Relaxed structures: Zn2SiO4

In Zn2SiO4, one Zn atom in 8 (site 2 of 3) was replaced by Ga, Cd or In. All runs used one cell of 28 atoms, in which the atoms and the lattice relaxed.

Zn2SiO4 (Imma), relaxed in r2SCAN+D3(BJ)-ATM:
{"group": "Imma", "cell": {"a": 5.727, "b": 11.479, "c": 8.362}, "sites": [["O", "4e", 0, 0.25, 0.2845], ["O", "4e", 0, 0.25, 0.7848], ["O", "8h", 0, 0.0119, 0.2568], ["O", "16j", 0.2367, 0.123, 0.4917], ["Si", "8h", 0, 0.1208, 0.3827], ["Zn", "4a", 0, 0, 0], ["Zn", "4e", 0, 0.25, 0.0302], ["Zn", "8g", 0.25, 0.1258, 0.75]]}

Ga substituting for Zn (site 2 of 3) in Zn2SiO4 (Imma), 1 in 8, relaxed in r2SCAN:
{"group": "Imm2", "cell": {"a": 5.747, "b": 11.554, "c": 8.493}, "sites": [["Ga", "2a", 0, 0, 0.0232], ["O", "2a", 0, 0, 0.2887], ["O", "2a", 0, 0, 0.7927], ["O", "2b", 0, 0.5, 0.2139], ["O", "2b", 0, 0.5, 0.7153], ["O", "4d", 0, 0.2372, 0.2588], ["O", "4d", 0, 0.2629, 0.7418], ["O", "8e", 0.2369, 0.1275, 0.4922], ["O", "8e", 0.239, 0.3757, 0.5102], ["Si", "4d", 0, 0.1294, 0.3842], ["Si", "4d", 0, 0.3717, 0.6184], ["Zn", "2b", 0, 0.5, 0.9705], ["Zn", "4d", 0, 0.2512, 0.997], ["Zn", "8e", 0.2479, 0.374, 0.2464]]}

Ga substituting for Zn (site 2 of 3) in Zn2SiO4 (Imma), 1 in 8, relaxed in PBEsol:
{"group": "Imm2", "cell": {"a": 5.751, "b": 11.566, "c": 8.486}, "sites": [["Ga", "2b", 0, 0.5, 0.9753], ["O", "2a", 0, 0, 0.2833], ["O", "2a", 0, 0, 0.7867], ["O", "2b", 0, 0.5, 0.2066], ["O", "2b", 0, 0.5, 0.7142], ["O", "4d", 0, 0.2382, 0.2575], ["O", "4d", 0, 0.2617, 0.7421], ["O", "8e", 0.2377, 0.3728, 0.5076], ["O", "8e", 0.2406, 0.124, 0.4898], ["Si", "4d", 0, 0.1287, 0.3813], ["Si", "4d", 0, 0.3703, 0.6163], ["Zn", "2a", 0, 0, 0.0299], ["Zn", "4d", 0, 0.2485, 0.0031], ["Zn", "8e", 0.2481, 0.1256, 0.7535]]}

Ga substituting for Zn (site 2 of 3) in Zn2SiO4 (Imma), 1 in 8, relaxed in r2SCAN+D3(BJ)-ATM:
{"group": "Imm2", "cell": {"a": 5.74, "b": 11.534, "c": 8.46}, "sites": [["Ga", "2b", 0, 0.5, 0.9766], ["O", "2a", 0, 0, 0.2844], ["O", "2a", 0, 0, 0.7857], ["O", "2b", 0, 0.5, 0.2079], ["O", "2b", 0, 0.5, 0.7117], ["O", "4d", 0, 0.2373, 0.2578], ["O", "4d", 0, 0.2628, 0.7417], ["O", "8e", 0.2369, 0.3726, 0.5076], ["O", "8e", 0.2388, 0.1244, 0.4902], ["Si", "4d", 0, 0.1284, 0.3816], ["Si", "4d", 0, 0.3706, 0.6157], ["Zn", "2a", 0, 0, 0.0296], ["Zn", "4d", 0, 0.2488, 0.0027], ["Zn", "8e", 0.2479, 0.1259, 0.7535]]}

Cd substituting for Zn (site 2 of 3) in Zn2SiO4 (Imma), 1 in 8, relaxed in r2SCAN:
{"group": "Imm2", "cell": {"a": 5.788, "b": 11.573, "c": 8.485}, "sites": [["Cd", "2a", 0, 0, 0.042], ["O", "2a", 0, 0, 0.3022], ["O", "2a", 0, 0, 0.7739], ["O", "2b", 0, 0.5, 0.215], ["O", "2b", 0, 0.5, 0.7056], ["O", "4d", 0, 0.2332, 0.2573], ["O", "4d", 0, 0.2633, 0.7436], ["O", "8e", 0.2286, 0.3651, 0.5019], ["O", "8e", 0.2382, 0.1273, 0.4951], ["Si", "4d", 0, 0.1304, 0.3898], ["Si", "4d", 0, 0.3682, 0.6141], ["Zn", "2b", 0, 0.5, 0.972], ["Zn", "4d", 0, 0.2522, 0.9977], ["Zn", "8e", 0.2492, 0.3754, 0.2491]]}

Cd substituting for Zn (site 2 of 3) in Zn2SiO4 (Imma), 1 in 8, relaxed in PBEsol:
{"group": "Imm2", "cell": {"a": 5.792, "b": 11.573, "c": 8.481}, "sites": [["Cd", "2b", 0, 0.5, 0.9584], ["O", "2a", 0, 0, 0.2927], ["O", "2a", 0, 0, 0.786], ["O", "2b", 0, 0.5, 0.2255], ["O", "2b", 0, 0.5, 0.699], ["O", "4d", 0, 0.2376, 0.2555], ["O", "4d", 0, 0.2659, 0.7435], ["O", "8e", 0.2293, 0.1348, 0.4987], ["O", "8e", 0.2391, 0.3728, 0.5044], ["Si", "4d", 0, 0.1321, 0.3855], ["Si", "4d", 0, 0.3692, 0.6103], ["Zn", "2a", 0, 0, 0.0288], ["Zn", "4d", 0, 0.2479, 0.0018], ["Zn", "8e", 0.2491, 0.1245, 0.7509]]}

Cd substituting for Zn (site 2 of 3) in Zn2SiO4 (Imma), 1 in 8, relaxed in r2SCAN+D3(BJ)-ATM:
{"group": "Imm2", "cell": {"a": 5.78, "b": 11.553, "c": 8.456}, "sites": [["Cd", "2b", 0, 0.5, 0.9584], ["O", "2a", 0, 0, 0.2936], ["O", "2a", 0, 0, 0.7848], ["O", "2b", 0, 0.5, 0.2267], ["O", "2b", 0, 0.5, 0.6981], ["O", "4d", 0, 0.2368, 0.256], ["O", "4d", 0, 0.2668, 0.7431], ["O", "8e", 0.2285, 0.1348, 0.4983], ["O", "8e", 0.2383, 0.3727, 0.5048], ["Si", "4d", 0, 0.1318, 0.3857], ["Si", "4d", 0, 0.3696, 0.6102], ["Zn", "2a", 0, 0, 0.0284], ["Zn", "4d", 0, 0.2479, 0.002], ["Zn", "8e", 0.2492, 0.1245, 0.7509]]}

In substituting for Zn (site 2 of 3) in Zn2SiO4 (Imma), 1 in 8, relaxed in r2SCAN:
{"group": "Imm2", "cell": {"a": 5.806, "b": 11.621, "c": 8.582}, "sites": [["In", "2b", 0, 0.5, 0.9639], ["O", "2a", 0, 0, 0.2911], ["O", "2a", 0, 0, 0.7867], ["O", "2b", 0, 0.5, 0.2174], ["O", "2b", 0, 0.5, 0.702], ["O", "4d", 0, 0.2366, 0.2566], ["O", "4d", 0, 0.2656, 0.7404], ["O", "8e", 0.2314, 0.1314, 0.4929], ["O", "8e", 0.2368, 0.373, 0.5063], ["Si", "4d", 0, 0.1306, 0.3824], ["Si", "4d", 0, 0.3694, 0.6114], ["Zn", "2a", 0, 0, 0.0273], ["Zn", "4d", 0, 0.2454, 0.0077], ["Zn", "8e", 0.2474, 0.1258, 0.7544]]}

In substituting for Zn (site 2 of 3) in Zn2SiO4 (Imma), 1 in 8, relaxed in PBEsol:
{"group": "Imm2", "cell": {"a": 5.81, "b": 11.629, "c": 8.569}, "sites": [["In", "2b", 0, 0.5, 0.9639], ["O", "2a", 0, 0, 0.2898], ["O", "2a", 0, 0, 0.7874], ["O", "2b", 0, 0.5, 0.2174], ["O", "2b", 0, 0.5, 0.7027], ["O", "4d", 0, 0.2376, 0.2557], ["O", "4d", 0, 0.2648, 0.7417], ["O", "8e", 0.2322, 0.1315, 0.4938], ["O", "8e", 0.2378, 0.3731, 0.5056], ["Si", "4d", 0, 0.1311, 0.3822], ["Si", "4d", 0, 0.3689, 0.6114], ["Zn", "2a", 0, 0, 0.0282], ["Zn", "4d", 0, 0.2454, 0.007], ["Zn", "8e", 0.2473, 0.1256, 0.7543]]}

In substituting for Zn (site 2 of 3) in Zn2SiO4 (Imma), 1 in 8, relaxed in r2SCAN+D3(BJ)-ATM:
{"group": "Imm2", "cell": {"a": 5.8, "b": 11.602, "c": 8.542}, "sites": [["In", "2b", 0, 0.5, 0.964], ["O", "2a", 0, 0, 0.2906], ["O", "2a", 0, 0, 0.7863], ["O", "2b", 0, 0.5, 0.2183], ["O", "2b", 0, 0.5, 0.7019], ["O", "4d", 0, 0.2367, 0.2562], ["O", "4d", 0, 0.2657, 0.7413], ["O", "8e", 0.2311, 0.1314, 0.4936], ["O", "8e", 0.2369, 0.3729, 0.506], ["Si", "4d", 0, 0.1307, 0.3825], ["Si", "4d", 0, 0.3694, 0.6113], ["Zn", "2a", 0, 0, 0.0277], ["Zn", "4d", 0, 0.2456, 0.0068], ["Zn", "8e", 0.2474, 0.1257, 0.7542]]}
